Relaxed structures: InGa4As2Sb3

Films of InGa4As2Sb3 with (11-20) faces were cut to different thicknesses. Each has the bulk's composition, and bare surfaces. Indices refer to the conventional cell of the ordered crystal (R3m). The in-plane lattice was held at the bulk's, and all atoms relaxed.

InGa4As2Sb3 (R3m), relaxed in PBEsol:
{"group": "R3m", "cell": {"a": 4.258, "c": 52.123}, "sites": [["As", "3a", 0, 0, 0.5551], ["As", "3a", 0, 0, 0.9492], ["Ga", "3a", 0, 0, 0.3977], ["Ga", "3a", 0, 0, 0.6022], ["Ga", "3a", 0, 0, 0.7993], ["Ga", "3a", 0, 0, 0.9962], ["In", "3a", 0, 0, 0.2043], ["Sb", "3a", 0, 0, 0.1502], ["Sb", "3a", 0, 0, 0.3472], ["Sb", "3a", 0, 0, 0.7486]]}

The (11-20) surface of InGa4As2Sb3 (R3m), 4.3 Å film, relaxed in r2SCAN:
20
Lattice="17.6073 0 0 -1.0362 7.3255 0 0 0 15.1285" pbc="T T F"
Sb 7.357 4.62 6.143
As 11.757 0.366 6.233
Sb 4.249 1.61 6.156
Sb 0.08 5.936 6.163
As 14.633 3.117 6.482
Ga 6.545 2.35 7.237
In 9.838 5.436 7.232
Ga 2.374 6.678 7.248
Ga 13.869 0.94 7.272
Ga 16.813 3.743 7.337
Ga 17.332 0.081 7.792
In 10.356 1.773 7.897
Ga 2.893 3.015 7.881
Ga 13.351 4.603 7.856
Ga 6.027 6.013 7.891
As 14.115 6.78 8.647
As 11.239 4.029 8.895
Sb 7.875 0.957 8.986
Sb 0.598 2.273 8.966
Sb 3.731 5.273 8.973

The (11-20) surface of InGa4As2Sb3 (R3m), 4.3 Å film, relaxed in PBEsol:
20
Lattice="17.5479 -0.0001 0 -1.0328 7.3017 0 0 0 15.1285" pbc="T T F"
Sb 7.342 4.591 6.136
As 11.713 0.36 6.221
Sb 4.244 1.599 6.153
Sb 0.083 5.921 6.159
As 14.581 3.109 6.456
In 9.8 5.419 7.244
Ga 13.819 0.939 7.279
Ga 6.522 2.345 7.26
Ga 16.752 3.739 7.342
Ga 2.363 6.662 7.265
Ga 17.269 0.088 7.787
Ga 13.303 4.59 7.85
In 10.317 1.768 7.885
Ga 2.88 3.011 7.864
Ga 6.005 5.995 7.869
As 14.065 6.759 8.672
As 11.197 4.011 8.908
Sb 7.858 0.94 8.993
Sb 0.599 2.27 8.969
Sb 3.728 5.25 8.976

The (11-20) surface of InGa4As2Sb3 (R3m), 6.4 Å film, relaxed in r2SCAN:
30
Lattice="17.6073 0 0 -1.0362 7.3255 0 0 0 17.2571" pbc="T T F"
As 11.68 0.474 6.232
Sb 4.065 1.832 6.194
Sb 7.201 4.793 6.178
Sb -0.193 6.232 6.202
As 14.445 3.263 6.447
In 9.899 5.358 6.826
Ga 6.565 2.337 6.866
Ga 16.758 3.792 6.921
Ga 2.315 6.714 6.874
Ga 13.919 0.932 7.018
Sb 7.937 0.913 8.629
In 10.778 1.33 8.629
Sb 0.574 2.366 8.629
Ga 3.244 2.663 8.629
As 11.227 3.955 8.629
Ga 13.689 4.256 8.629
Sb 3.711 5.301 8.629
Ga 6.395 5.597 8.629
As 14.086 6.796 8.629
Ga 16.565 7.083 8.629
Ga 13.919 0.932 10.239
Ga 16.758 3.792 10.336
Ga 6.565 2.337 10.391
In 9.899 5.358 10.432
Ga 2.315 6.714 10.383
As 14.445 3.263 10.81
As 11.68 0.474 11.025
Sb 4.065 1.832 11.063
Sb 7.201 4.793 11.079
Sb -0.193 6.232 11.055

The (11-20) surface of InGa4As2Sb3 (R3m), 6.4 Å film, relaxed in PBEsol:
30
Lattice="17.5479 -0.0001 0 -1.0328 7.3017 0 0 0 17.2571" pbc="T T F"
As 11.629 0.484 6.227
Sb 4.054 1.833 6.197
Sb 7.171 4.778 6.18
Sb -0.197 6.225 6.205
As 14.384 3.261 6.439
In 9.854 5.353 6.849
Ga 6.548 2.329 6.893
Ga 16.697 3.79 6.943
Ga 2.303 6.7 6.898
Ga 13.865 0.933 7.037
Sb 7.925 0.885 8.629
In 10.758 1.314 8.629
Sb 0.581 2.352 8.629
Ga 3.251 2.631 8.629
As 11.192 3.94 8.629
Ga 13.659 4.23 8.629
Sb 3.703 5.271 8.629
Ga 6.385 5.546 8.629
As 14.04 6.765 8.629
Ga 16.52 7.045 8.629
Ga 13.865 0.933 10.22
Ga 16.697 3.79 10.314
Ga 6.548 2.329 10.364
In 9.854 5.353 10.408
Ga 2.303 6.7 10.359
As 14.384 3.261 10.818
As 11.629 0.484 11.03
Sb 4.054 1.833 11.06
Sb 7.171 4.778 11.077
Sb -0.197 6.225 11.052

The (11-20) surface of InGa4As2Sb3 (R3m), 8.5 Å film, relaxed in r2SCAN:
40
Lattice="17.6073 0 0 -1.0362 7.3255 0 0 0 19.3856" pbc="T T F"
Sb 4.035 1.849 6.126
Sb 7.23 4.8 6.113
Sb -0.195 6.217 6.14
As 11.705 0.461 6.203
As 14.436 3.257 6.52
Ga 6.489 2.408 6.926
Ga 2.267 6.774 6.937
Ga 16.728 3.84 7.028
In 9.87 5.405 6.955
Ga 13.88 0.945 7.15
In 10.654 1.422 8.444
Ga 6.309 5.712 8.448
Ga 3.153 2.761 8.482
Ga 16.511 7.153 8.48
Ga 13.636 4.318 8.611
Sb 7.846 0.993 8.673
Sb 0.521 2.408 8.699
As 11.19 3.999 8.719
Sb 3.669 5.363 8.661
As 14.063 6.832 8.708
As 11.708 0.337 10.666
Sb 4.187 1.7 10.724
As 14.581 3.17 10.678
Sb 7.328 4.656 10.713
Sb 0.003 6.07 10.687
Ga 14.154 0.655 10.775
Ga 6.827 2.049 10.938
Ga 17.029 3.491 10.905
In 10.135 5.085 10.942
Ga 2.635 6.424 10.903
Ga 13.361 4.607 12.236
Ga 17.246 0.177 12.358
In 10.388 1.742 12.43
Ga 2.785 3.111 12.449
Ga 5.971 6.071 12.459
As 13.918 6.92 12.865
Sb 0.323 2.554 13.246
As 11.187 4.123 13.182
Sb 7.748 1.137 13.273
Sb 3.517 5.511 13.26

The (11-20) surface of InGa4As2Sb3 (R3m), 8.5 Å film, relaxed in PBEsol:
40
Lattice="17.5479 -0.0001 0 -1.0328 7.3017 0 0 0 19.3856" pbc="T T F"
Sb 4.022 1.847 6.128
Sb 7.211 4.782 6.114
Sb -0.192 6.2 6.14
As 11.655 0.465 6.202
As 14.379 3.249 6.517
Ga 6.464 2.405 6.956
In 9.828 5.399 6.988
Ga 2.254 6.761 6.965
Ga 16.668 3.836 7.057
Ga 13.823 0.944 7.176
In 10.614 1.414 8.445
Ga 6.293 5.682 8.441
Ga 3.15 2.748 8.478
Ga 16.463 7.126 8.475
Ga 13.597 4.3 8.615
Sb 7.82 0.981 8.69
Sb 0.525 2.397 8.714
As 11.152 3.983 8.732
Sb 3.661 5.343 8.675
As 14.02 6.803 8.718
As 11.668 0.332 10.654
Sb 4.178 1.692 10.711
As 14.536 3.152 10.668
Sb 7.304 4.631 10.696
Sb 0.009 6.048 10.671
Ga 14.113 0.649 10.77
Ga 6.809 2.031 10.945
Ga 16.98 3.475 10.911
In 10.098 5.065 10.94
Ga 2.633 6.399 10.907
Ga 13.306 4.595 12.21
Ga 17.184 0.186 12.329
In 10.345 1.748 12.397
Ga 2.771 3.11 12.421
Ga 5.948 6.056 12.43
As 13.862 6.9 12.868
Sb 0.324 2.55 13.246
As 11.138 4.116 13.183
Sb 7.728 1.131 13.271
Sb 3.506 5.498 13.257
